Relaxed structures: InZnSiN3

Biaxial strain was applied to InZnSiN3 in the (001) plane. Positive strain is tensile. Indices refer to the conventional cell of the ordered crystal (Cc). The atoms and the rest of the lattice relaxed, so that the only stress is the imposed one.

InZnSiN3 (Cc), -1.2% biaxial strain in the (001) plane, relaxed in r2SCAN (VASP):
{"group": "Cc", "cell": {"a": 9.632, "b": 5.573, "c": 5.21, "beta": 90.1}, "sites": [["In", "4a", 0.0022, 0.3229, 0.5081], ["N", "4a", 0.0168, 0.3022, 0.095], ["N", "4a", 0.1735, 0.1203, 0.6732], ["N", "4a", 0.3097, 0.3229, 0.118], ["Si", "4a", 0.1707, 0.1596, 0.0136], ["Zn", "4a", 0.3272, 0.3364, 0.504]]}

InZnSiN3 (Cc), -1.2% biaxial strain in the (001) plane, relaxed in PBEsol (VASP):
{"group": "Cc", "cell": {"a": 9.604, "b": 5.558, "c": 5.217, "beta": 90.08}, "sites": [["In", "4a", 0.0022, 0.3232, 0.5071], ["N", "4a", 0.0157, 0.3024, 0.096], ["N", "4a", 0.1738, 0.122, 0.6725], ["N", "4a", 0.3104, 0.3241, 0.1198], ["Si", "4a", 0.1707, 0.1598, 0.0135], ["Zn", "4a", 0.3272, 0.3367, 0.5032]]}

InZnSiN3 (Cc), +1.2% biaxial strain in the (001) plane, relaxed in r2SCAN (VASP):
{"group": "Cc", "cell": {"a": 9.866, "b": 5.708, "c": 5.13, "beta": 90.09}, "sites": [["In", "4a", 0.0016, 0.3238, 0.5155], ["N", "4a", 0.0184, 0.3018, 0.0926], ["N", "4a", 0.1728, 0.1194, 0.6684], ["N", "4a", 0.309, 0.3198, 0.1142], ["Si", "4a", 0.1706, 0.1591, 0.0134], ["Zn", "4a", 0.3276, 0.3393, 0.508]]}

InZnSiN3 (Cc), +1.2% biaxial strain in the (001) plane, relaxed in PBEsol (VASP):
{"group": "Cc", "cell": {"a": 9.837, "b": 5.693, "c": 5.138, "beta": 90.08}, "sites": [["In", "4a", 0.0015, 0.324, 0.5142], ["N", "4a", 0.0174, 0.3021, 0.0934], ["N", "4a", 0.1732, 0.1209, 0.6676], ["N", "4a", 0.3097, 0.3214, 0.116], ["Si", "4a", 0.1707, 0.1596, 0.0134], ["Zn", "4a", 0.3276, 0.3389, 0.5075]]}

InZnSiN3 (Cc), +2.4% biaxial strain in the (001) plane, relaxed in r2SCAN (VASP):
{"group": "Cc", "cell": {"a": 9.983, "b": 5.776, "c": 5.09, "beta": 90.1}, "sites": [["In", "4a", 0.4987, 0.1761, 0.9811], ["N", "4a", 0.1912, 0.1815, 0.3876], ["N", "4a", 0.3276, 0.3814, 0.8337], ["N", "4a", 0.4806, 0.1981, 0.4087], ["Si", "4a", 0.3294, 0.3411, 0.4866], ["Zn", "4a", 0.1725, 0.1599, 0.9904]]}

InZnSiN3 (Cc), +2.4% biaxial strain in the (001) plane, relaxed in PBEsol (VASP):
{"group": "Cc", "cell": {"a": 9.954, "b": 5.761, "c": 5.097, "beta": 90.09}, "sites": [["In", "4a", 0.4988, 0.1758, 0.9823], ["N", "4a", 0.1906, 0.18, 0.3859], ["N", "4a", 0.3271, 0.3797, 0.8346], ["N", "4a", 0.4817, 0.1979, 0.408], ["Si", "4a", 0.3293, 0.3406, 0.4866], ["Zn", "4a", 0.1725, 0.1601, 0.9906]]}

InZnSiN3 (Cc), +2.4% biaxial strain in the (001) plane, other dimensions held, relaxed in r2SCAN (VASP):
{"group": "Cc", "cell": {"a": 9.983, "b": 5.776, "c": 5.171, "beta": 90.08}, "sites": [["In", "4a", 0.0016, 0.3243, 0.5156], ["N", "4a", 0.0193, 0.3019, 0.0934], ["N", "4a", 0.1719, 0.1186, 0.6693], ["N", "4a", 0.3089, 0.3181, 0.1132], ["Si", "4a", 0.1704, 0.1585, 0.0139], ["Zn", "4a", 0.3278, 0.3404, 0.5066]]}

InZnSiN3 (Cc), +2.4% biaxial strain in the (001) plane, other dimensions held, relaxed in PBEsol (VASP):
{"group": "Cc", "cell": {"a": 9.954, "b": 5.761, "c": 5.178, "beta": 90.07}, "sites": [["In", "4a", 0.0015, 0.3245, 0.5145], ["N", "4a", 0.0182, 0.3021, 0.094], ["N", "4a", 0.1724, 0.1203, 0.6683], ["N", "4a", 0.3096, 0.3196, 0.1149], ["Si", "4a", 0.1705, 0.159, 0.0138], ["Zn", "4a", 0.3278, 0.3401, 0.5065]]}
